Relaxed structures: Hg2ZnTe3

A uniaxial stress strained Hg2ZnTe3 along [100]. Positive strain is tensile. Indices refer to the conventional cell of the ordered crystal (Imm2). On the cubic axes of the simpler crystal in which Zn and Hg aren't told apart, [100] is of the type <110>. The atoms and the rest of the lattice relaxed, so that the only stress is the imposed one.

Hg2ZnTe3 (Imm2), -0.75% uniaxial strain along [100], relaxed in PBE (VASP):
{"group": "Imm2", "cell": {"a": 4.551, "b": 13.755, "c": 6.54}, "sites": [["Hg", "4d", 0, 0.3366, 0.0017], ["Te", "2b", 0, 0.5, 0.2752], ["Te", "4d", 0, 0.1594, 0.2354], ["Zn", "2a", 0, 0, 0.0006]]}

Hg2ZnTe3 (Imm2), -1.5% uniaxial strain along [100], relaxed in PBE (VASP):
{"group": "Imm2", "cell": {"a": 4.517, "b": 13.754, "c": 6.571}, "sites": [["Hg", "4d", 0, 0.3364, 0.0027], ["Te", "2b", 0, 0.5, 0.2743], ["Te", "4d", 0, 0.1593, 0.2349], ["Zn", "2a", 0, 0, 0.0007]]}

Hg2ZnTe3 (Imm2), -2.25% uniaxial strain along [100], relaxed in PBE (VASP):
{"group": "Imm2", "cell": {"a": 4.482, "b": 13.753, "c": 6.6}, "sites": [["Hg", "4d", 0, 0.3361, 0.9963], ["Te", "2b", 0, 0.5, 0.7267], ["Te", "4d", 0, 0.1592, 0.7657], ["Zn", "2a", 0, 0, 0.9992]]}

Hg2ZnTe3 (Imm2), -2.25% uniaxial strain along [100], relaxed in r2SCAN (VASP):
{"group": "Imm2", "cell": {"a": 4.428, "b": 13.587, "c": 6.528}, "sites": [["Hg", "4d", 0, 0.3359, 0.0043], ["Te", "2b", 0, 0.5, 0.2732], ["Te", "4d", 0, 0.1588, 0.2341], ["Zn", "2a", 0, 0, 0]]}

Hg2ZnTe3 (Imm2), -2.25% uniaxial strain along [100], other dimensions held, relaxed in PBE (VASP):
{"group": "Imm2", "cell": {"a": 4.482, "b": 13.756, "c": 6.51}, "sites": [["Hg", "4d", 0, 0.3362, 0.0038], ["Te", "2b", 0, 0.5, 0.2736], ["Te", "4d", 0, 0.1592, 0.234], ["Zn", "2a", 0, 0, 0.0009]]}
